Crystal record: In2GaP2As (P-3m1)

The starting structure is that of InP (Fm-3m), with 1/3 of the In replaced by Ga and 1/3 of the P replaced by As in one ordered arrangement.

Method
The geometry is from LDA (VASP, 520 eV cutoff) under symmetry constraints. Values from the machine-learned potential PET-MAD-S 1.6 follow a separate relaxation.

Computing times, on virtual CPUs of a shared server
Method | k-points | One run
LDA (VASP) | 12×12×4 | 3.6 min on 1 CPU
PET-MAD-S 1.6 | n/a | under 1 s on 1 CPU
One run is the wall time to compute the 6-atom cell from scratch, at fixed geometry with those k-points, plus any analysis of its bands, orbitals and charges, which differs between methods.

A machine-learned potential finds that this structure, once disturbed, distorts and gains at least 110 meV per atom. The density of states is a broadened average over interpolated bands, and can be 20% or more from the value at the Fermi level itself. The formation energy's elemental references include orthorhombic P.

Structure
The crystal is trigonal (P-3m1). Its primitive cell in fractional coordinates:
a, b, c = 3.782, 3.782, 9.361 Å; α, β, γ = 90°, 90°, 120°
P 0.6667 0.3333 0.1451
P 0.3333 0.6667 0.8549
Ga 0 0 0
As 0 0 0.5
In 0.6667 0.3333 0.6862
In 0.3333 0.6667 0.3138

Stability
At 0 K, PET-MAD-S 1.6 finds no imaginary vibration in a supercell of 24 atoms.

Properties
Property | LDA | PET-MAD-S 1.6
Formation energy (eV/atom) | −0.039 | −0.065
Volume per atom (Å³) | 19.33 | 20.09
Bulk modulus (GPa) | n/a | 76
Density of states at E_F (states/eV per atom) | 0.46 | n/a

It has no band gap in LDA, and the states at the Fermi level are mainly P p and As p. The tight-binding model GFN1-xTB has no result, as it failed a test of convergence.